Relaxed structures: NaBr

Films of NaBr with (001) faces were cut to different thicknesses. Each has the bulk's composition, and bare surfaces. The in-plane lattice was held at the bulk's, and all atoms relaxed.

The (001) surface of NaBr (Fm-3m), 5.9 Å film, relaxed in PBEsol (Quantum ESPRESSO):
4
Lattice="4.1961 0 0 0 4.1961 0 0 0 15.9578" pbc="T T F"
Br 0 0 6.42
Na 2.098 2.098 6.623
Na 0 0 9.335
Br 2.098 2.098 9.537

The (001) surface of NaBr (Fm-3m), 8.9 Å film, relaxed in PBEsol (Quantum ESPRESSO):
6
Lattice="4.1961 0 0 0 4.1961 0 0 0 18.9156" pbc="T T F"
Br 0 0 6.449
Na 2.098 2.098 6.558
Na 0 0 9.458
Br 2.098 2.098 9.458
Na 2.098 2.098 12.357
Br 0 0 12.467

The (001) surface of NaBr (Fm-3m), 11.8 Å film, relaxed in PBEsol (Quantum ESPRESSO):
8
Lattice="4.1961 0 0 0 4.1961 0 0 0 21.8733" pbc="T T F"
Br 0 0 6.435
Na 2.098 2.098 6.575
Na 0 0 9.41
Br 2.098 2.098 9.48
Br 0 0 12.393
Na 2.098 2.098 12.463
Na 0 0 15.298
Br 2.098 2.098 15.439

The (001) surface of NaBr (Fm-3m), 14.8 Å film, relaxed in PBEsol (Quantum ESPRESSO):
10
Lattice="4.1961 0 0 0 4.1961 0 0 0 24.8311" pbc="T T F"
Br 0 0 6.432
Na 2.098 2.098 6.561
Na 0 0 9.419
Br 2.098 2.098 9.464
Br 0 0 12.416
Na 2.098 2.098 12.416
Na 0 0 15.412
Br 2.098 2.098 15.367
Na 2.098 2.098 18.27
Br 0 0 18.399
